Ba3HfSnO7 (I4mm)

Ba3HfSnO7 was built from Sr3HfTiO7 (I4mm; itself made from Sr3Ti2O7 by substitution) by replacing Ti by Sn, then replacing Sr by Ba.

How was it computed?
The geometry is from PBEsol (VASP, 520 eV cutoff) under symmetry constraints. Values from the machine-learned potential MACE-MPA-0 follow a separate relaxation.

Computing times, on virtual CPUs of a shared server
Method | k-points | One run
PBEsol (VASP) | 6×6×6 | 4 min on 1 CPU
MACE-MPA-0 | n/a | under 1 s on 1 CPU
One run is the wall time to compute the 12-atom cell from scratch, at fixed geometry with those k-points, plus any analysis of its bands, orbitals and charges, which differs between methods.

Where are the atoms?
data_Ba3HfSnO7
_symmetry_space_group_name_H-M 'I4mm'
_symmetry_Int_Tables_number 107
_cell_length_a 4.157
_cell_length_b 4.157
_cell_length_c 21.582
_cell_angle_alpha 90
_cell_angle_beta 90
_cell_angle_gamma 90
loop_
_atom_site_label
_atom_site_fract_x
_atom_site_fract_y
_atom_site_fract_z
O1 0 0.5 0.0956
O2 0 0 0.1918
O3 0 0 0.9993
O4 0 0.5 0.4048
O5 0 0 0.8077
Sn1 0 0 0.9035
Ba1 0 0 0.6859
Ba2 0 0 0.499
Ba3 0 0 0.3155
Hf1 0 0 0.0966

Hf has 6 O at 2.06 to 2.10 Å; Sn has 6 O at 2.07 to 2.08 Å.

What is known of its stability?
At 0 K, MACE-MPA-0 finds no imaginary vibration in a supercell of 48 atoms.

What does the calculation predict?
Property | PBEsol | MACE-MPA-0
Band gap (eV) | 2.85 | n/a
Formation energy (eV/atom) | −2.879 | −2.903
Volume per atom (Å³) | 15.54 | 16.11
Bulk modulus (GPa) | n/a | 118
Harmonic-mean electron mass (m_e) | 0.508 | n/a

In PBEsol the gap is indirect; the valence edge is mainly O p.